Relaxed structures: In3AlAs4

Films of In3AlAs4 with (11-20) faces were cut to different thicknesses. Each has the bulk's composition, and bare surfaces. The in-plane lattice was held at the bulk's, and all atoms relaxed.

In3AlAs4 (P3m1), relaxed in HSE06:
{"group": "P3m1", "cell": {"a": 4.233, "c": 13.931}, "sites": [["Al", "1b", "1/3", "2/3", 0.5], ["As", "1b", "1/3", "2/3", 0.3229], ["As", "1b", "1/3", "2/3", 0.8099], ["As", "1c", "2/3", "1/3", 0.0662], ["As", "1c", "2/3", "1/3", 0.5521], ["In", "1b", "1/3", "2/3", 0.9995], ["In", "1c", "2/3", "1/3", 0.2558], ["In", "1c", "2/3", "1/3", 0.7427]]}

The (11-20) surface of In3AlAs4 (P3m1), 4.2 Å film, relaxed in HSE06:
16
Lattice="13.919 0 0 0 7.333 0 0 0 15.1095" pbc="T T F"
As 2.493 1.129 6.184
As 9.334 1.186 6.215
As 12.879 6.126 6.189
As 6.108 6.226 6.457
In 0.101 0.903 7.197
Al 7.15 0.938 7.217
In 10.487 6.402 7.182
In 3.659 6.422 7.294
In 3.659 2.755 7.815
In 10.487 2.736 7.927
In 0.101 4.57 7.912
Al 7.15 4.604 7.893
As 6.108 2.56 8.653
As 12.879 2.459 8.921
As 2.493 4.795 8.926
As 9.334 4.853 8.894

The (11-20) surface of In3AlAs4 (P3m1), 4.2 Å film, relaxed in PBEsol:
16
Lattice="13.8876 0 0 0 7.3075 0 0 0 15.1095" pbc="T T F"
As 2.485 1.102 6.179
As 9.31 1.172 6.203
As 12.845 6.129 6.181
As 6.091 6.213 6.431
In 0.105 0.913 7.221
Al 7.133 0.94 7.232
In 10.465 6.378 7.203
In 3.656 6.384 7.309
In 3.656 2.73 7.8
In 10.465 2.724 7.906
In 0.105 4.566 7.889
Al 7.133 4.594 7.877
As 6.091 2.56 8.679
As 12.845 2.475 8.928
As 2.485 4.756 8.931
As 9.31 4.826 8.907

The (11-20) surface of In3AlAs4 (P3m1), 4.2 Å film, relaxed in r2SCAN:
16
Lattice="13.9457 0 0 0 7.3266 0 0 0 15.1095" pbc="T T F"
As 2.495 1.126 6.183
As 9.35 1.183 6.221
As 12.904 6.119 6.188
As 6.118 6.226 6.471
In 0.102 0.902 7.198
Al 7.165 0.941 7.215
In 10.511 6.393 7.181
In 3.665 6.417 7.299
In 3.665 2.754 7.81
In 10.511 2.73 7.929
In 0.102 4.565 7.912
Al 7.165 4.604 7.894
As 6.118 2.563 8.639
As 12.904 2.456 8.922
As 2.495 4.789 8.926
As 9.35 4.846 8.888

The (11-20) surface of In3AlAs4 (P3m1), 4.2 Å film, relaxed in r2SCAN+rVV10:
16
Lattice="13.8906 0 0 0 7.2987 0 0 0 15.1095" pbc="T T F"
As 2.484 1.128 6.175
As 9.316 1.186 6.212
As 12.854 6.088 6.179
As 6.094 6.196 6.459
In 0.1 0.896 7.196
Al 7.136 0.937 7.211
In 10.47 6.37 7.179
In 3.648 6.394 7.296
In 3.648 2.745 7.814
In 10.47 2.721 7.931
In 0.1 4.546 7.913
Al 7.136 4.586 7.899
As 6.094 2.546 8.65
As 12.854 2.438 8.931
As 2.484 4.778 8.934
As 9.316 4.835 8.898

The (11-20) surface of In3AlAs4 (P3m1), 6.3 Å film, relaxed in HSE06:
24
Lattice="13.919 0 0 0 7.333 0 0 0 17.219" pbc="T T F"
As 2.629 1.415 6.211
As 9.371 1.4 6.241
As 12.979 5.897 6.205
As 6.231 6.007 6.429
In 0.166 0.834 6.818
In 10.512 6.473 6.806
In 3.719 6.487 6.863
Al 7.152 0.845 7.011
In 10.182 2.348 8.609
In 3.387 2.358 8.609
As 12.895 2.394 8.609
As 6.123 2.466 8.609
As 2.509 4.895 8.609
As 9.37 4.893 8.609
Al 6.861 4.971 8.609
In 13.703 4.954 8.609
Al 7.152 0.845 10.208
In 0.166 0.834 10.401
In 3.719 6.487 10.356
In 10.512 6.473 10.413
As 6.231 6.007 10.79
As 2.629 1.415 11.008
As 9.371 1.4 10.978
As 12.979 5.897 11.014

The (11-20) surface of In3AlAs4 (P3m1), 6.3 Å film, relaxed in PBEsol:
24
Lattice="13.8876 0 0 0 7.3075 0 0 0 17.219" pbc="T T F"
As 2.624 1.413 6.211
As 9.356 1.4 6.236
As 12.952 5.876 6.204
As 6.218 5.981 6.416
In 0.17 0.827 6.845
In 10.494 6.456 6.832
In 3.714 6.468 6.887
Al 7.141 0.837 7.032
In 3.381 2.326 8.609
In 10.153 2.32 8.609
As 12.857 2.402 8.609
As 6.103 2.471 8.609
As 2.496 4.86 8.609
As 9.338 4.865 8.609
Al 6.829 4.973 8.609
In 13.669 4.959 8.609
Al 7.141 0.837 10.187
In 3.714 6.468 10.332
In 0.17 0.827 10.374
In 10.494 6.456 10.387
As 6.218 5.981 10.803
As 2.624 1.413 11.008
As 9.356 1.4 10.983
As 12.952 5.876 11.015

The (11-20) surface of In3AlAs4 (P3m1), 6.3 Å film, relaxed in r2SCAN:
24
Lattice="13.9457 0 0 0 7.3266 0 0 0 17.219" pbc="T T F"
As 2.634 1.412 6.21
As 9.385 1.396 6.243
As 13.004 5.893 6.204
As 6.243 6.008 6.434
In 0.168 0.835 6.818
In 10.534 6.464 6.806
In 3.727 6.478 6.864
Al 7.165 0.85 7.009
In 10.206 2.344 8.609
In 3.396 2.352 8.609
As 12.918 2.396 8.609
As 6.135 2.466 8.609
As 2.509 4.885 8.609
As 9.385 4.885 8.609
Al 6.878 4.966 8.609
In 13.731 4.953 8.609
Al 7.165 0.85 10.21
In 0.168 0.835 10.401
In 3.727 6.478 10.355
In 10.534 6.464 10.413
As 6.243 6.008 10.785
As 2.634 1.412 11.009
As 9.385 1.396 10.976
As 13.004 5.893 11.015

The (11-20) surface of In3AlAs4 (P3m1), 6.3 Å film, relaxed in r2SCAN+rVV10:
24
Lattice="13.8906 0 0 0 7.2987 0 0 0 17.219" pbc="T T F"
As 2.625 1.417 6.211
As 9.354 1.401 6.241
As 12.956 5.861 6.204
As 6.219 5.977 6.432
In 0.167 0.83 6.822
In 10.494 6.441 6.809
In 3.71 6.455 6.867
Al 7.136 0.847 7.006
In 3.379 2.342 8.609
In 10.165 2.332 8.609
As 12.866 2.384 8.609
As 6.108 2.456 8.609
As 2.495 4.868 8.609
Al 6.846 4.945 8.609
As 9.348 4.868 8.609
In 13.672 4.936 8.609
Al 7.136 0.847 10.213
In 0.167 0.83 10.397
In 10.494 6.441 10.41
In 3.71 6.455 10.352
As 6.219 5.977 10.787
As 2.625 1.417 11.008
As 9.354 1.401 10.978
As 12.956 5.861 11.015

The (11-20) surface of In3AlAs4 (P3m1), 8.4 Å film, relaxed in HSE06:
32
Lattice="13.919 0 0 0 7.333 0 0 0 19.3285" pbc="T T F"
As 2.648 1.35 6.157
As 9.369 1.353 6.207
As 12.975 5.958 6.166
As 6.247 6.047 6.5
In 0.214 0.825 6.909
In 10.54 6.489 6.921
In 3.756 6.504 7.011
Al 7.208 0.842 7.148
In 3.451 2.402 8.451
In 10.266 2.403 8.453
In 13.78 4.914 8.458
As 12.933 2.411 8.614
As 2.538 4.881 8.65
Al 6.89 4.924 8.588
As 9.382 4.888 8.645
As 6.142 2.472 8.653
As 2.538 1.215 10.679
As 9.382 1.221 10.684
Al 6.89 1.257 10.74
As 6.142 6.138 10.675
As 12.933 6.078 10.714
In 13.78 1.248 10.87
In 3.451 6.068 10.878
In 10.266 6.07 10.876
Al 7.208 4.509 12.18
In 3.756 2.837 12.317
In 10.54 2.822 12.408
In 0.214 4.492 12.42
As 6.247 2.381 12.829
As 9.369 5.02 13.122
As 12.975 2.292 13.163
As 2.648 5.016 13.171

The (11-20) surface of In3AlAs4 (P3m1), 8.4 Å film, relaxed in PBEsol:
32
Lattice="13.8876 0 0 0 7.3075 0 0 0 19.3285" pbc="T T F"
As 2.642 1.344 6.163
As 9.353 1.353 6.208
As 12.944 5.938 6.173
As 6.236 6.023 6.496
In 0.221 0.813 6.944
In 3.755 6.489 7.046
In 10.523 6.476 6.959
Al 7.204 0.831 7.181
In 3.441 2.378 8.458
In 10.243 2.383 8.459
In 13.748 4.913 8.467
As 12.901 2.415 8.619
Al 6.861 4.917 8.597
As 6.12 2.474 8.654
As 2.528 4.852 8.655
As 9.352 4.861 8.652
As 2.528 1.198 10.673
As 9.352 1.207 10.677
Al 6.861 1.263 10.732
As 6.12 6.128 10.674
As 12.901 6.069 10.71
In 13.748 1.259 10.862
In 3.441 6.031 10.871
In 10.243 6.037 10.869
Al 7.204 4.485 12.148
In 3.755 2.835 12.282
In 10.523 2.822 12.369
In 0.221 4.467 12.384
As 6.236 2.369 12.833
As 9.353 5.006 13.121
As 12.944 2.284 13.155
As 2.642 4.997 13.166

The (11-20) surface of In3AlAs4 (P3m1), 8.4 Å film, relaxed in r2SCAN:
32
Lattice="13.9457 0 0 0 7.3266 0 0 0 19.3285" pbc="T T F"
As 2.652 1.349 6.157
As 9.385 1.351 6.21
As 13 5.952 6.166
As 6.256 6.047 6.51
In 0.216 0.825 6.909
In 10.563 6.481 6.921
In 3.762 6.497 7.014
Al 7.219 0.849 7.138
In 3.461 2.396 8.452
In 10.289 2.398 8.455
In 13.808 4.913 8.461
As 12.956 2.411 8.612
As 6.156 2.47 8.648
As 2.541 4.873 8.649
Al 6.906 4.918 8.592
As 9.397 4.881 8.642
As 2.541 1.21 10.679
As 9.397 1.217 10.686
Al 6.906 1.255 10.737
As 6.156 6.133 10.681
As 12.956 6.074 10.717
In 13.808 1.25 10.868
In 3.461 6.059 10.876
In 10.289 6.061 10.873
Al 7.219 4.512 12.19
In 3.762 2.834 12.315
In 10.563 2.818 12.408
In 0.216 4.489 12.419
As 6.256 2.384 12.818
As 9.385 5.015 13.118
As 13 2.289 13.162
As 2.652 5.013 13.171

The (11-20) surface of In3AlAs4 (P3m1), 8.4 Å film, relaxed in r2SCAN+rVV10:
32
Lattice="13.8906 0 0 0 7.2987 0 0 0 19.3285" pbc="T T F"
As 2.643 1.352 6.158
As 9.354 1.354 6.208
As 12.952 5.922 6.168
As 6.232 6.016 6.509
In 0.217 0.819 6.919
In 10.524 6.459 6.931
In 3.745 6.476 7.023
Al 7.192 0.844 7.139
In 3.446 2.387 8.453
In 10.248 2.389 8.457
In 13.751 4.895 8.463
As 12.904 2.4 8.617
Al 6.875 4.898 8.593
As 9.36 4.863 8.648
As 6.129 2.459 8.651
As 2.527 4.856 8.656
As 2.527 1.206 10.672
Al 6.875 1.249 10.735
As 9.36 1.214 10.681
As 12.904 6.05 10.711
As 6.129 6.108 10.677
In 13.751 1.245 10.865
In 3.446 6.036 10.875
In 10.248 6.038 10.872
Al 7.192 4.494 12.19
In 3.745 2.827 12.306
In 10.524 2.81 12.397
In 0.217 4.468 12.409
As 6.232 2.367 12.82
As 9.354 5.004 13.12
As 12.952 2.273 13.161
As 2.643 5.002 13.17

The (11-20) surface of In3AlAs4 (P3m1), 10.5 Å film, relaxed in HSE06:
40
Lattice="13.919 0 0 0 7.333 0 0 0 21.438" pbc="T T F"
As 2.679 1.38 6.173
As 9.379 1.38 6.229
As 12.996 5.946 6.162
As 6.278 6.041 6.539
In 0.237 0.82 6.86
In 10.557 6.503 6.87
In 3.781 6.516 6.962
Al 7.23 0.841 7.173
In 3.476 2.393 8.498
In 10.271 2.394 8.5
As 12.938 2.422 8.541
In 13.791 4.921 8.477
As 2.544 4.865 8.555
Al 6.907 4.924 8.64
As 9.391 4.877 8.568
As 6.158 2.477 8.679
As 2.585 1.234 10.719
Al 6.887 1.217 10.719
As 9.377 1.233 10.719
In 13.842 1.231 10.719
In 3.47 6.071 10.719
As 6.154 6.105 10.719
In 10.306 6.091 10.719
As 12.958 6.075 10.719
As 6.158 2.477 12.759
Al 6.907 4.924 12.798
In 3.476 2.393 12.94
In 10.271 2.394 12.938
As 12.938 2.422 12.897
As 2.544 4.865 12.883
As 9.391 4.877 12.87
In 13.791 4.921 12.961
Al 7.23 0.841 14.265
In 3.781 6.516 14.476
In 0.237 0.82 14.578
In 10.557 6.503 14.568
As 6.278 6.041 14.899
As 9.379 1.38 15.209
As 2.679 1.38 15.265
As 12.996 5.946 15.276

The (11-20) surface of In3AlAs4 (P3m1), 10.5 Å film, relaxed in PBEsol:
40
Lattice="13.8876 0 0 0 7.3075 0 0 0 21.438" pbc="T T F"
As 2.674 1.377 6.185
As 9.365 1.382 6.236
As 12.968 5.922 6.175
As 6.269 6.016 6.537
In 0.246 0.806 6.902
In 10.543 6.493 6.911
In 3.782 6.504 7.001
Al 7.229 0.827 7.21
In 3.468 2.371 8.509
In 10.249 2.375 8.513
As 12.906 2.424 8.549
In 13.76 4.917 8.49
As 2.535 4.837 8.561
Al 6.881 4.915 8.648
As 9.363 4.851 8.573
As 6.138 2.478 8.683
As 2.575 1.223 10.719
Al 6.857 1.219 10.719
As 9.346 1.223 10.719
In 13.808 1.235 10.719
In 3.457 6.042 10.719
As 6.132 6.091 10.719
In 10.277 6.063 10.719
As 12.923 6.062 10.719
As 6.138 2.478 12.755
Al 6.881 4.915 12.79
In 3.468 2.371 12.929
In 10.249 2.375 12.925
As 12.906 2.424 12.889
As 2.535 4.837 12.877
As 9.363 4.851 12.865
In 13.76 4.917 12.948
Al 7.229 0.827 14.228
In 3.782 6.504 14.437
In 0.246 0.806 14.536
In 10.543 6.493 14.527
As 6.269 6.016 14.901
As 9.365 1.382 15.202
As 2.674 1.377 15.253
As 12.968 5.922 15.263

The (11-20) surface of In3AlAs4 (P3m1), 10.5 Å film, relaxed in r2SCAN:
40
Lattice="13.9457 0 0 0 7.3266 0 0 0 21.438" pbc="T T F"
As 2.683 1.379 6.174
As 9.393 1.378 6.233
As 13.02 5.94 6.162
As 6.287 6.042 6.546
In 0.24 0.82 6.862
In 10.58 6.497 6.872
In 3.788 6.51 6.965
Al 7.241 0.846 7.166
In 3.486 2.388 8.5
In 10.294 2.39 8.503
As 12.961 2.422 8.54
In 13.818 4.919 8.478
As 2.546 4.858 8.555
Al 6.922 4.919 8.641
As 9.405 4.871 8.568
As 6.171 2.476 8.677
As 2.59 1.23 10.719
Al 6.903 1.217 10.719
As 9.392 1.231 10.719
In 13.872 1.233 10.719
In 3.482 6.061 10.719
As 6.169 6.099 10.719
In 10.328 6.084 10.719
As 12.981 6.071 10.719
As 6.171 2.476 12.761
Al 6.922 4.919 12.797
In 3.486 2.388 12.938
In 10.294 2.39 12.935
As 12.961 2.422 12.898
As 2.546 4.858 12.882
As 9.405 4.871 12.87
In 13.818 4.919 12.96
Al 7.241 0.846 14.272
In 3.788 6.51 14.473
In 0.24 0.82 14.576
In 10.58 6.497 14.566
As 6.287 6.042 14.892
As 9.393 1.378 15.205
As 2.683 1.379 15.264
As 13.02 5.94 15.276

The (11-20) surface of In3AlAs4 (P3m1), 10.5 Å film, relaxed in r2SCAN+rVV10:
40
Lattice="13.8906 0 0 0 7.2987 0 0 0 21.438" pbc="T T F"
As 2.675 1.384 6.18
As 9.364 1.383 6.237
As 12.973 5.908 6.169
As 6.264 6.01 6.548
In 0.242 0.813 6.875
In 10.542 6.475 6.885
In 3.772 6.489 6.976
Al 7.215 0.842 7.169
In 3.47 2.379 8.507
In 10.253 2.38 8.512
As 12.909 2.411 8.547
In 13.761 4.901 8.487
As 2.533 4.84 8.562
Al 6.891 4.899 8.647
As 9.368 4.853 8.574
As 6.144 2.466 8.682
As 2.578 1.226 10.719
Al 6.87 1.211 10.719
As 9.352 1.226 10.719
In 13.816 1.229 10.719
In 3.465 6.037 10.719
As 12.929 6.048 10.719
As 6.141 6.075 10.719
In 10.287 6.06 10.719
As 6.144 2.466 12.756
Al 6.891 4.899 12.791
In 3.47 2.379 12.931
In 10.253 2.38 12.926
As 12.909 2.411 12.891
As 2.533 4.84 12.876
As 9.368 4.853 12.864
In 13.761 4.901 12.951
Al 7.215 0.842 14.269
In 3.772 6.489 14.462
In 0.242 0.813 14.563
In 10.542 6.475 14.553
As 6.264 6.01 14.89
As 9.364 1.383 15.201
As 2.675 1.384 15.258
As 12.973 5.908 15.269
